Computed properties of Ca2NbIrO6 (Fm-3m)

Ca2NbIrO6 was built from Ba2NbIrO6 (Fm-3m) by replacing Ba by Ca.

PBEsol: plane-wave DFT (Quantum ESPRESSO), gave the structure
HSE06: hybrid DFT (VASP), relaxed for itself
SevenNet-l3i5: machine-learned potential, relaxed for itself
r2SCAN: meta-GGA DFT (VASP), relaxed for itself

Computing times, on virtual CPUs of a shared Intel Xeon server
Method | k-points | One run
PBEsol (Quantum ESPRESSO) | 6×6×6 | 3.9 min on 1 CPU
r2SCAN (VASP) | 6×6×6 | not given
HLE17 (VASP) | 6×6×6 | not given
DD-r2SCANH (VASP) | 3×3×3 | not given
HSE06 (VASP) | 3×3×3 | not given
SevenNet-l3i5 | n/a | 1.1 s on 1 CPU
One run is the wall time to compute the 10-atom cell from scratch, at fixed geometry with those k-points, plus any analysis of its bands, orbitals and charges, which differs between methods. One run of DD-r2SCANH (VASP) leaves out the run for its permittivity. Semilocal runs correct the energies, forces and stresses of HSE06 (VASP) for a coarse k-mesh, and a single run's time leaves them out.

A machine-learned potential finds that this structure, once disturbed, distorts and gains at least 120 meV per atom. Spin-orbit coupling is left out of the properties listed below, though the crystal holds Ir. The HSE06 k-mesh is coarse, which can put its gap about 0.05 eV off.

data_Ca2NbIrO6
_symmetry_space_group_name_H-M 'Fm-3m'
_symmetry_Int_Tables_number 225
_cell_length_a 7.862
_cell_length_b 7.862
_cell_length_c 7.862
_cell_angle_alpha 90
_cell_angle_beta 90
_cell_angle_gamma 90
loop_
_atom_site_label
_atom_site_fract_x
_atom_site_fract_y
_atom_site_fract_z
O1 0 0 0.2517
Nb1 0 0 0.5
Ca1 0.25 0.25 0.25
Ir1 0 0 0

Nb has 6 O at 1.95 Å; Ir has 6 O at 1.98 Å.

Band gap (eV): PBEsol gives 1.56, HSE06 gives 3.12, r2SCAN gives 1.90
Formation energy (eV/atom): PBEsol gives −2.346, HSE06 gives −2.407, SevenNet-l3i5 gives −2.174, r2SCAN gives −2.528
Volume per atom (Å³): PBEsol gives 12.15, HSE06 gives 12.26, SevenNet-l3i5 gives 12.74, r2SCAN gives 12.37
Bulk modulus (GPa): r2SCAN gives 201
Harmonic-mean electron mass (m_e): HSE06 gives 0.957
Shear modulus (GPa): r2SCAN gives 47

In PBEsol the gap is nearly direct; the valence edge is mainly Ir d and O p.

At 0 K, PBEsol finds a vibration that is very soft or unstable.